Relaxed structures: Ca5CoO6

One point defect at a time was put into Ca5CoO6: Ca vacancy (site 1 of 3); Ca interstitial; H interstitial. The perfect cell has 36 atoms. Its lattice was held, and the atoms relaxed.

Ca5CoO6 (C2/m), spin-polarized, relaxed in r2SCAN:
{"group": "C2/m", "cell": {"a": 5.754, "b": 9.995, "c": 5.75, "beta": 109.41}, "sites": [["Ca", "2a", 0, 0, 0], ["Ca", "4g", 0, 0.3362, 0], ["Ca", "4h", 0, 0.1676, 0.5], ["Co", "2d", 0, 0.5, 0.5], ["O", "4i", 0.24, 0.5, 0.2591], ["O", "8j", 0.2434, 0.3387, 0.7457]]}

Ca5CoO6 (C2/m), spin-polarized, relaxed in PBEsol:
{"group": "C2/m", "cell": {"a": 5.713, "b": 9.938, "c": 5.701, "beta": 109.24}, "sites": [["Ca", "2a", 0, 0, 0], ["Ca", "4g", 0, 0.3363, 0], ["Ca", "4h", 0, 0.1684, 0.5], ["Co", "2d", 0, 0.5, 0.5], ["O", "4i", 0.2385, 0.5, 0.2615], ["O", "8j", 0.2451, 0.3382, 0.747]]}

A neutral Ca vacancy (site 1 of 3) in Ca5CoO6 (C2/m), 36-atom cell, spin-polarized, relaxed in r2SCAN:
{"group": "C2/m", "cell": {"a": 11.017, "b": 9.995, "c": 9.389, "beta": 115.18}, "sites": [["Ca", "4g", 0, 0.3319, 0], ["Ca", "4h", 0, 0.3322, 0.5], ["Ca", "4i", 0.1643, 0.5, 0.331], ["Ca", "8j", 0.161, 0.1633, 0.8329], ["Ca", "8j", 0.1682, 0.1625, 0.3322], ["Co", "2c", 0, 0, 0.5], ["Co", "4i", 0.1961, 0.5, 0.8498], ["O", "4i", 0.0025, 0, 0.304], ["O", "4i", 0.1669, 0.5, 0.593], ["O", "4i", 0.167, 0.5, 0.0732], ["O", "8j", 0.0035, 0.3299, 0.2475], ["O", "8j", 0.1655, 0.163, 0.5827], ["O", "8j", 0.1908, 0.1582, 0.0957]]}

A neutral Ca vacancy (site 1 of 3) in Ca5CoO6 (C2/m), 36-atom cell, spin-polarized, relaxed in PBEsol:
{"group": "C2/m", "cell": {"a": 10.941, "b": 9.938, "c": 9.306, "beta": 115.04}, "sites": [["Ca", "4g", 0, 0.3327, 0], ["Ca", "4h", 0, 0.3315, 0.5], ["Ca", "4i", 0.1646, 0.5, 0.3317], ["Ca", "8j", 0.1606, 0.1629, 0.8323], ["Ca", "8j", 0.1681, 0.162, 0.3322], ["Co", "2c", 0, 0, 0.5], ["Co", "4i", 0.1961, 0.5, 0.85], ["O", "4i", 0.0024, 0, 0.3016], ["O", "4i", 0.1665, 0.5, 0.5931], ["O", "4i", 0.1667, 0.5, 0.0732], ["O", "8j", 0.0039, 0.3293, 0.2475], ["O", "8j", 0.1673, 0.1644, 0.5837], ["O", "8j", 0.1914, 0.1578, 0.0956]]}

A neutral Ca interstitial in Ca5CoO6 (C2/m), 36-atom cell, spin-polarized, relaxed in r2SCAN:
37
Lattice="-0.9693 -4.9975 -5.4226 -0.9693 4.9975 -5.4226 7.6615 0 -5.4272" pbc="T T T"
Co 1.855 -0.044 -12.933
O 5.57 -0.044 -12.36
Ca 3.865 3.127 -11.061
Ca 6.567 -1.694 -10.98
Ca 6.567 1.606 -10.98
Ca 3.718 -0.044 -10.898
O 1.809 -3.057 -9.57
O 4.732 -1.63 -9.563
O 1.788 -0.044 -9.572
O 4.732 1.542 -9.563
O 1.809 2.969 -9.57
Ca -0.176 -0.044 -8.351
Ca 5.586 -3.406 -8.325
Co 5.621 -0.044 -8.26
Ca 5.586 3.319 -8.325
Ca 2.792 -1.644 -8.187
Ca 2.792 1.556 -8.187
O 6.603 -1.706 -7.009
O 6.603 1.618 -7.009
O 3.746 -3.381 -6.886
O 0.802 -1.699 -6.908
O 3.978 -0.044 -6.892
O 0.802 1.611 -6.908
O 3.746 3.293 -6.886
Co 0.985 -0.044 -5.907
Ca 7.534 -0.044 -5.679
Ca 1.792 -3.387 -5.564
Ca 4.835 1.783 -5.639
Ca 1.792 3.299 -5.564
Ca 3.219 -0.044 -4.613
O -0.168 -3.395 -4.258
O 5.587 -0.044 -4.323
O -0.168 3.307 -4.258
O -0.127 -0.044 -4.203
Ca 0.861 -1.723 -2.907
Ca 0.861 1.635 -2.907
O 1.832 -0.044 -1.564

A neutral Ca interstitial in Ca5CoO6 (C2/m), 36-atom cell, spin-polarized, relaxed in PBEsol:
37
Lattice="-0.9717 -4.9691 -5.3837 -0.9717 4.9691 -5.3837 7.5977 0 -5.3734" pbc="T T T"
Co 1.918 -0.044 -12.979
O 5.506 -0.044 -12.248
Ca 6.504 -1.669 -10.87
Ca 6.504 1.582 -10.87
Ca 3.789 3.16 -10.881
Ca 3.678 -0.044 -10.797
O 1.841 -3.009 -9.472
O 1.751 -0.044 -9.507
O 1.841 2.922 -9.472
O 4.71 -1.592 -9.443
O 4.71 1.505 -9.443
Ca -0.242 -0.044 -8.365
Ca 5.534 -3.363 -8.208
Ca 5.534 3.276 -8.208
Ca 2.782 -1.615 -8.096
Co 5.465 -0.044 -8.131
Ca 2.782 1.527 -8.096
O 0.773 -1.729 -6.9
O 6.544 -1.692 -6.903
O 0.773 1.642 -6.9
O 6.544 1.605 -6.903
O 3.714 -3.37 -6.809
O 3.714 3.283 -6.809
O 3.859 -0.044 -6.722
Co 0.91 -0.044 -6.122
Ca 7.453 -0.044 -5.615
Ca 1.797 -3.372 -5.526
Ca 4.761 1.722 -5.497
Ca 1.797 3.284 -5.526
Ca 2.793 -0.044 -4.683
O 0.22 -0.044 -4.342
O -0.178 -3.362 -4.24
O 5.498 -0.044 -4.163
O -0.178 3.275 -4.24
Ca 0.849 -1.719 -2.873
Ca 0.849 1.632 -2.873
O 1.901 -0.044 -1.591

A neutral H interstitial in Ca5CoO6 (C2/m), 36-atom cell, spin-polarized, relaxed in r2SCAN:
37
Lattice="-0.9693 -4.9975 -5.4226 -0.9693 4.9975 -5.4226 7.6615 0 -5.4272" pbc="T T T"
Ca 4.793 1.623 -13.597
O 2.797 1.561 -12.267
O 5.69 -0.039 -12.22
Ca 6.678 -1.639 -10.892
Ca 6.645 1.562 -10.917
Ca 3.798 -0.018 -10.848
Ca 0.915 1.619 -10.841
O 4.803 -1.631 -9.473
O 1.861 -0.022 -9.464
O 4.786 1.602 -9.486
H -0.813 -0.951 -8.982
Co 5.717 -0.03 -8.178
Ca -0.04 3.281 -8.166
Ca 2.87 -1.692 -8.142
Ca 2.858 1.65 -8.143
Ca 5.638 3.301 -8.119
Co 0.406 0.067 -7.937
O 6.646 1.602 -6.858
O 0.951 -1.658 -6.801
O 6.661 -1.646 -6.83
O 3.899 -0.015 -6.836
O 3.78 3.351 -6.803
O 0.95 1.695 -6.726
Ca 4.774 -1.671 -5.452
Ca 7.602 0.025 -5.518
Ca 1.934 3.351 -5.473
Ca 1.909 -0.015 -5.42
Ca 4.774 1.619 -5.426
O -0.035 -3.333 -4.156
O 5.682 -0.031 -4.064
O -0.082 3.271 -4.145
O 2.907 -1.613 -4.036
O -0.085 -0.005 -4.036
O 2.886 1.605 -4.05
Co 3.821 0.003 -2.728
Ca 0.972 1.604 -2.71
O 1.95 -0.018 -1.406

A neutral H interstitial in Ca5CoO6 (C2/m), 36-atom cell, spin-polarized, relaxed in PBEsol:
37
Lattice="-0.9717 -4.9691 -5.3837 -0.9717 4.9691 -5.3837 7.5977 0 -5.3734" pbc="T T T"
Ca 4.73 1.614 -13.483
O 2.758 1.558 -12.157
O 5.649 -0.038 -12.124
Ca 6.601 -1.632 -10.784
Ca 3.755 -0.023 -10.759
Ca 0.888 1.611 -10.77
Ca 6.57 1.553 -10.81
O 4.741 -1.643 -9.41
O 1.79 -0.017 -9.353
O 4.724 1.605 -9.421
O 4.672 4.938 -9.41
H -0.817 -0.94 -8.908
Ca 2.86 -1.701 -8.083
Co 5.657 -0.029 -8.096
Ca 2.851 1.655 -8.078
Ca 5.58 3.28 -8.049
Co 0.43 0.069 -7.864
O 6.612 -1.661 -6.756
O 0.912 -1.587 -6.793
O 3.856 -0.023 -6.782
O 6.606 1.624 -6.778
O 0.924 1.657 -6.703
O 3.751 3.314 -6.723
Ca 7.523 0.021 -5.475
Ca 4.734 -1.659 -5.402
Ca 1.909 -0.011 -5.353
Ca 4.733 1.602 -5.374
Ca 1.903 3.329 -5.442
O -0.025 -3.33 -4.107
O -0.094 3.251 -4.119
O 2.862 -1.63 -4.018
O -0.081 -0.007 -4.012
O 2.838 1.631 -4.039
Ca 0.913 -1.694 -2.721
Co 3.791 0.002 -2.702
Ca 0.954 1.59 -2.696
O 1.918 -0.014 -1.383
